Trigonal LiNS3 from first principles

LiNS3 was derived from NaNO3 (R-3c) by replacing Na by Li, then replacing O by S.

The DFT code relaxed the cell in LDA, with the DFT code's soft PAW datasets, plane waves to 420 eV, Gaussian smearing of 0.1 eV.

Computing times, on virtual CPUs of a shared Intel Xeon (Granite Rapids) server
Method | k-points | One run
LDA | 9×9×9 | 76 s on 1 CPU
HSE06 | 5×5×5 | 3.5 min on 2 CPUs
One run is the wall time to compute the 10-atom cell from scratch, at fixed geometry with those k-points, plus any analysis of its bands, orbitals and charges, which differs between methods.

A machine-learned potential finds that this structure, once disturbed, distorts and gains at least 29 meV per atom. The density of states is a broadened average over interpolated bands, and can be 20% or more from the value at the Fermi level itself. The formation energy's elemental references include the S8 molecule.

The crystal is trigonal (R-3c). Its primitive cell in POSCAR format:
LiNS3
1.0
2.8978 1.673 5.262
-2.8978 1.673 5.262
0 -3.3461 5.262
N S Li
2 6 2
Direct
0.75 0.75 0.75
0.25 0.25 0.25
0.75 0.463 0.037
0.037 0.75 0.463
0.537 0.963 0.25
0.25 0.537 0.963
0.963 0.25 0.537
0.463 0.037 0.75
0.5 0.5 0.5
0 0 0

Property | LDA
Formation energy (eV/atom) | −0.187
Volume per atom (Å³) | 15.31
Density of states within 0.4 eV of E_F (states/eV per atom) | 0.20

It has no band gap in LDA, and the states at the Fermi level are mainly S p. The machine-learned potential MACE-MPA-0 has no result, as it relaxes the crystal to another structure.